Relaxed structures: Hf3Se2

A uniaxial stress strained Hf3Se2 along [110]. Positive strain is tensile. The atoms and the rest of the lattice relaxed, so that the only stress is the imposed one.

Hf3Se2 (I4/mmm), relaxed in HSE06+D3(BJ) (our DFT code):
{"group": "I4/mmm", "cell": {"a": 3.51, "c": 16.014}, "sites": [["Hf", "2a", 0, 0, 0], ["Hf", "4e", 0, 0, 0.3863], ["Se", "4e", 0, 0, 0.1768]]}

Hf3Se2 (I4/mmm), relaxed in LDA (SIESTA):
{"group": "I4/mmm", "cell": {"a": 3.501, "c": 16.314}, "sites": [["Hf", "2a", 0, 0, 0], ["Hf", "4e", 0, 0, 0.3921], ["Se", "4e", 0, 0, 0.1731]]}

Hf3Se2 (I4/mmm), +0.5% uniaxial strain along [110], relaxed in r2SCAN+D3(BJ) (our DFT code):
{"group": "Fmmm", "cell": {"a": 4.999, "b": 5.026, "c": 16.771}, "sites": [["Hf", "4a", 0, 0, 0], ["Hf", "8i", 0, 0, 0.3923], ["Se", "8i", 0, 0, 0.1696]]}

Hf3Se2 (I4/mmm), +0.5% uniaxial strain along [110], relaxed in rVV10 (our DFT code):
{"group": "Fmmm", "cell": {"a": 5.061, "b": 5.087, "c": 17.139}, "sites": [["Hf", "4a", 0, 0, 0], ["Hf", "8i", 0, 0, 0.3945], ["Se", "8i", 0, 0, 0.1694]]}

Hf3Se2 (I4/mmm), +0.5% uniaxial strain along [110], relaxed in HSE06+D3(BJ) (our DFT code):
{"group": "Fmmm", "cell": {"a": 4.963, "b": 4.989, "c": 15.976}, "sites": [["Hf", "4a", 0, 0, 0], ["Hf", "8i", 0, 0, 0.3861], ["Se", "8i", 0, 0, 0.1768]]}

Hf3Se2 (I4/mmm), +0.5% uniaxial strain along [110], relaxed in LDA (SIESTA):
{"group": "Fmmm", "cell": {"a": 4.952, "b": 4.976, "c": 16.26}, "sites": [["Hf", "4a", 0, 0, 0], ["Hf", "8i", 0, 0, 0.3919], ["Se", "8i", 0, 0, 0.1732]]}

Hf3Se2 (I4/mmm), +1% uniaxial strain along [110], relaxed in r2SCAN+D3(BJ) (our DFT code):
{"group": "Fmmm", "cell": {"a": 4.999, "b": 5.051, "c": 16.729}, "sites": [["Hf", "4a", 0, 0, 0], ["Hf", "8i", 0, 0, 0.3922], ["Se", "8i", 0, 0, 0.1697]]}

Hf3Se2 (I4/mmm), +1% uniaxial strain along [110], relaxed in rVV10 (our DFT code):
{"group": "Fmmm", "cell": {"a": 5.061, "b": 5.113, "c": 17.096}, "sites": [["Hf", "4a", 0, 0, 0], ["Hf", "8i", 0, 0, 0.3945], ["Se", "8i", 0, 0, 0.1695]]}

Hf3Se2 (I4/mmm), +1% uniaxial strain along [110], relaxed in HSE06+D3(BJ) (our DFT code):
{"group": "Fmmm", "cell": {"a": 4.966, "b": 5.014, "c": 15.937}, "sites": [["Hf", "4a", 0, 0, 0], ["Hf", "8i", 0, 0, 0.386], ["Se", "8i", 0, 0, 0.1769]]}

Hf3Se2 (I4/mmm), +1% uniaxial strain along [110], relaxed in LDA (SIESTA):
{"group": "Fmmm", "cell": {"a": 4.951, "b": 5.001, "c": 16.21}, "sites": [["Hf", "4a", 0, 0, 0], ["Hf", "8i", 0, 0, 0.3918], ["Se", "8i", 0, 0, 0.1733]]}

Hf3Se2 (I4/mmm), +1.5% uniaxial strain along [110], relaxed in r2SCAN+D3(BJ) (our DFT code):
{"group": "Fmmm", "cell": {"a": 4.998, "b": 5.076, "c": 16.689}, "sites": [["Hf", "4a", 0, 0, 0], ["Hf", "8i", 0, 0, 0.3921], ["Se", "8i", 0, 0, 0.1697]]}

Hf3Se2 (I4/mmm), +1.5% uniaxial strain along [110], relaxed in rVV10 (our DFT code):
{"group": "Fmmm", "cell": {"a": 5.06, "b": 5.138, "c": 17.054}, "sites": [["Hf", "4a", 0, 0, 0], ["Hf", "8i", 0, 0, 0.3944], ["Se", "8i", 0, 0, 0.1695]]}

Hf3Se2 (I4/mmm), +1.5% uniaxial strain along [110], relaxed in HSE06+D3(BJ) (our DFT code):
{"group": "Fmmm", "cell": {"a": 4.967, "b": 5.039, "c": 15.897}, "sites": [["Hf", "4a", 0, 0, 0], ["Hf", "8i", 0, 0, 0.3858], ["Se", "8i", 0, 0, 0.177]]}

Hf3Se2 (I4/mmm), +1.5% uniaxial strain along [110], relaxed in LDA (SIESTA):
{"group": "Fmmm", "cell": {"a": 4.951, "b": 5.026, "c": 16.161}, "sites": [["Hf", "4a", 0, 0, 0], ["Hf", "8i", 0, 0, 0.3916], ["Se", "8i", 0, 0, 0.1734]]}

Hf3Se2 (I4/mmm), +1.5% uniaxial strain along [110], other dimensions held, relaxed in r2SCAN+D3(BJ) (our DFT code):
{"group": "Fmmm", "cell": {"a": 5.001, "b": 5.076, "c": 16.813}, "sites": [["Hf", "4a", 0, 0, 0], ["Hf", "8i", 0, 0, 0.3929], ["Se", "8i", 0, 0, 0.1688]]}

Hf3Se2 (I4/mmm), +1.5% uniaxial strain along [110], other dimensions held, relaxed in rVV10 (our DFT code):
{"group": "Fmmm", "cell": {"a": 5.062, "b": 5.138, "c": 17.182}, "sites": [["Hf", "4a", 0, 0, 0], ["Hf", "8i", 0, 0, 0.3952], ["Se", "8i", 0, 0, 0.1686]]}

Hf3Se2 (I4/mmm), +1.5% uniaxial strain along [110], other dimensions held, relaxed in HSE06+D3(BJ) (our DFT code):
{"group": "Fmmm", "cell": {"a": 4.964, "b": 5.039, "c": 16.016}, "sites": [["Hf", "4a", 0, 0, 0], ["Hf", "8i", 0, 0, 0.3865], ["Se", "8i", 0, 0, 0.1762]]}

Hf3Se2 (I4/mmm), +1.5% uniaxial strain along [110], other dimensions held, relaxed in LDA (SIESTA):
{"group": "Fmmm", "cell": {"a": 4.952, "b": 5.026, "c": 16.314}, "sites": [["Hf", "4a", 0, 0, 0], ["Hf", "8i", 0, 0, 0.3926], ["Se", "8i", 0, 0, 0.1722]]}
